Relaxed structures: Co3Fe2Ni

Films of Co3Fe2Ni with (110) faces were cut to different thicknesses. Each has the bulk's composition, and bare surfaces. Indices refer to the conventional cell of the ordered crystal (Pmm2). The in-plane lattice was held at the bulk's, and all atoms relaxed.

The (110) surface of Co3Fe2Ni (Pmm2), 4.0 Å film, spin-polarized, relaxed in PBEsol:
12
Lattice="7.4656 0 0 0 4.2681 0 0 0 15.0131" pbc="T T F"
Fe 1.226 0.73 6.428
Fe 4.984 2.883 6.469
Co 3.737 0.761 6.573
Ni 6.202 0.751 6.552
Co 0.043 2.889 6.603
Co 2.472 2.888 6.581
Co 0.043 1.377 8.41
Co 2.472 1.378 8.432
Co 3.737 3.505 8.44
Fe 4.984 1.383 8.544
Ni 6.202 3.515 8.461
Fe 1.226 3.536 8.585

The (110) surface of Co3Fe2Ni (Pmm2), 6.0 Å film, spin-polarized, relaxed in PBEsol:
18
Lattice="7.4656 0 0 0 4.2681 0 0 0 17.0262" pbc="T T F"
Fe 1.231 0.725 6.444
Fe 4.991 2.863 6.491
Co 3.712 0.724 6.552
Ni 6.222 0.718 6.552
Co 0.032 2.848 6.566
Co 2.497 2.857 6.555
Co 0.012 1.421 8.513
Co 2.485 1.421 8.513
Fe 4.974 1.421 8.513
Fe 1.222 3.555 8.513
Co 3.718 3.555 8.513
Ni 6.21 3.555 8.513
Co 3.712 2.119 10.475
Ni 6.222 2.125 10.474
Fe 4.991 4.248 10.535
Co 0.032 4.263 10.461
Co 2.497 4.254 10.471
Fe 1.231 2.117 10.582

The (110) surface of Co3Fe2Ni (Pmm2), 8.1 Å film, spin-polarized, relaxed in PBEsol:
24
Lattice="7.4656 0 0 0 4.2681 0 0 0 19.0393" pbc="T T F"
Fe 1.232 0.734 6.435
Ni 6.219 0.729 6.549
Fe 4.988 2.876 6.494
Co 3.72 0.731 6.559
Co 0.032 2.859 6.573
Co 2.491 2.866 6.563
Co 0.016 1.42 8.48
Co 2.489 1.419 8.501
Fe 4.974 1.424 8.512
Fe 1.231 3.585 8.516
Co 3.714 3.559 8.517
Ni 6.223 3.556 8.507
Co 2.489 0 10.538
Fe 1.231 2.103 10.524
Co 3.714 2.129 10.523
Ni 6.223 2.131 10.533
Fe 4.974 4.263 10.528
Co 0.016 4.267 10.559
Co 3.72 0.689 12.48
Ni 6.219 0.69 12.49
Co 0.032 2.828 12.466
Co 2.491 2.821 12.476
Fe 4.988 2.812 12.545
Fe 1.232 0.685 12.604
